Relaxed structures from a DFT study of GaAs (F-43m) with Cd on 3.12% of the Ga sites (6.9×10²⁰ cm⁻³); periodic array of neutral dopants, at the undoped r2SCAN lattice

They can include metastable forms, forms that only their symmetry keeps from distorting, and reference structures, such as a clean host or a free molecule. Many lattices were held, and may come from another functional.

A doped cell (32 As, 1 Cd and 31 Ga atoms), relaxed in r2SCAN on the undoped crystal's lattice:
64
Lattice="11.336 0 0 0 11.336 0 0 0 11.336" pbc="T T T"
Cd 0 0 -0.001
Ga 5.668 0 0
Ga 2.849 2.848 0.02
Ga 0 5.667 0
Ga 5.668 5.668 0.001
Ga 8.489 8.488 0.021
As 7.092 1.415 1.415
As 9.921 4.243 1.415
As 4.266 4.267 1.422
As 1.415 7.092 1.415
As 7.07 7.069 1.422
As 4.244 9.92 1.415
As 1.484 1.485 1.484
As 9.852 9.852 1.485
Ga 2.848 0.02 2.847
Ga 0.022 2.849 2.85
Ga 5.673 2.831 2.831
Ga 2.831 5.673 2.831
Ga 8.506 5.663 2.831
Ga 5.663 8.505 2.831
Ga 11.315 8.488 2.848
Ga 8.487 11.314 2.849
As 9.92 1.416 4.244
As 4.25 7.086 4.25
As 1.416 9.921 4.244
As 4.266 1.421 4.266
As 1.422 4.267 4.268
As 7.086 4.25 4.25
As 9.914 7.07 4.266
As 7.069 9.914 4.268
Ga 0 0 5.668
Ga 5.668 0.001 5.668
Ga 2.83 2.83 5.673
Ga 8.505 2.831 5.664
Ga -0.001 5.668 5.668
Ga 5.667 5.668 5.668
Ga 2.831 8.505 5.664
Ga 8.506 8.506 5.674
As 1.415 1.415 7.093
As 7.069 1.422 7.07
As 4.25 4.25 7.086
As 9.915 4.267 7.07
As 1.421 7.069 7.069
As 7.086 7.086 7.086
As 4.267 9.915 7.069
As 9.921 9.921 7.093
Ga 8.488 0.02 8.488
Ga 5.662 2.831 8.506
Ga 11.315 2.848 8.488
Ga 2.831 5.663 8.504
Ga 8.506 5.673 8.506
Ga 0.021 8.487 8.488
Ga 5.673 8.505 8.505
Ga 2.848 11.315 8.488
As 4.244 1.415 9.92
As 9.851 1.485 9.852
As 1.416 4.244 9.92
As 7.068 4.268 9.914
As 4.268 7.068 9.914
As 9.921 7.092 9.921
As 1.485 9.85 9.851
As 7.092 9.92 9.921
Ga 8.487 2.849 11.313
Ga 2.849 8.487 11.314
